Computed properties of Cd3Hg2S2Te3 (Cm)

The starting structure is that of CdTe (F-43m), with 2/5 of the Te replaced by S and 2/5 of the Cd replaced by Hg in one ordered arrangement.

Method
LDA: plane-wave DFT, gave the structure
PET-OMat-S: machine-learned potential, relaxed for itself
r2SCAN: meta-GGA DFT, at the LDA geometry

Computing times, on virtual CPUs of a shared Intel Xeon (Granite Rapids) server
Method | k-points | One run
LDA | 6×6×4 | 4.1 min on 2 CPUs
r2SCAN | 6×6×4 | 4.8 min on 1 CPU
HSE06 | 3×3×3 | 7.8 min on 2 CPUs
PET-OMat-S | n/a | under 1 s on 1 CPU
One run is the wall time to compute the 10-atom cell from scratch, at fixed geometry with those k-points, plus any analysis of its bands, orbitals and charges, which differs between methods.

Spin-orbit coupling is left out of the properties listed below, though the crystal holds Hg and Te. The formation energy's elemental references include the S8 molecule.

Structure
The crystal is monoclinic (Cm). Its primitive cell in extended XYZ format, in Å:
10
Lattice="-9.9452 0.3075 -5.8912 -9.1233 -3.971 -5.8912 -1.611 -0.3095 5.8959" pbc="T T T"
S -10.075 -1.936 -4.425
S -3.157 -0.607 3.871
Cd -12.276 -2.359 -3.257
Cd -16.49 -3.168 -4.867
Cd -8.441 -1.622 -2.565
Te -13.877 -2.666 -5.517
Te -5.809 -1.116 -3.262
Te -18.383 -3.532 -6.826
Hg -0.221 -0.042 0.152
Hg -3.925 -0.754 -1.268

Stability
At 0 K, PET-OMat-S finds no imaginary vibration in a supercell of 20 atoms.

Properties
Band gap (eV): LDA gives 0.00, r2SCAN gives 0.28
Formation energy (eV/atom): LDA gives −0.336, PET-OMat-S gives −0.345
Volume per atom (Å³): LDA gives 29.15, PET-OMat-S gives 32.21
Bulk modulus (GPa): PET-OMat-S gives 39

It has no band gap in LDA.